Crystal record: BeHgS2 (P-4m2)

BeHgS2 was derived from CdHgS2 (P-4m2; itself made from CdS by substitution) by replacing Cd by Be.

Structure relaxed by PBEsol in the program VASP. Also run on that structure: the hybrid HSE06@PBE (GPAW) and GLLB-SC (GPAW). Relaxed separately: the machine-learned potential PET-MAD-S 1.6.

Computing times, on virtual CPUs of a shared server
Method | k-points | One run
PBEsol (VASP) | 7×7×5 | not given
GLLB-SC (GPAW) | 7×7×5 | 34 s on 2 CPUs
HSE06@PBE (GPAW) | 4×4×3 | 63 s on 2 CPUs
PET-MAD-S 1.6 | n/a | under 1 s on 1 CPU
One run is the wall time to compute the 4-atom cell from scratch, at fixed geometry with those k-points, plus any analysis of its bands, orbitals and charges, which differs between methods.

Spin-orbit coupling is left out of the properties listed below, though the crystal holds Hg. The formation energy's elemental references include the S8 molecule.

The crystal is tetragonal (P-4m2). Its primitive cell in extended XYZ format, in Å:
4
Lattice="3.6899 0 0 0 3.6899 0 0 0 5.6175" pbc="T T T"
S 0 1.845 4.531
S 1.845 0 1.087
Be 0 0 0
Hg 1.845 1.845 2.809

Be has 4 S at 2.14 Å; Hg has 4 S at 2.52 Å.

At 0 K, PBEsol finds no imaginary vibration at the zone centre.

Property | Method and value
Band gap (eV) | PBEsol gives 1.10, HSE06@PBE gives 2.16, GLLB-SC gives 2.25
Formation energy (eV/atom) | PBEsol gives −0.556, PET-MAD-S 1.6 gives −0.672
Volume per atom (Å³) | PBEsol gives 19.12, PET-MAD-S 1.6 gives 19.51
Bulk modulus (GPa) | PBEsol gives 76, PET-MAD-S 1.6 gives 75
Harmonic-mean electron mass (m_e) | PBEsol gives 0.161, GLLB-SC gives 0.212
Harmonic-mean hole mass (m_e) | PBEsol gives 0.30, GLLB-SC gives 0.39
Shear modulus (GPa) | PBEsol gives 31, PET-MAD-S 1.6 gives 33
Debye temperature from elasticity (K) | PBEsol gives 286, PET-MAD-S 1.6 gives 294

In PBEsol the gap is direct; the valence edge is mainly S p; the conduction edge is mainly Hg s, S s and S p.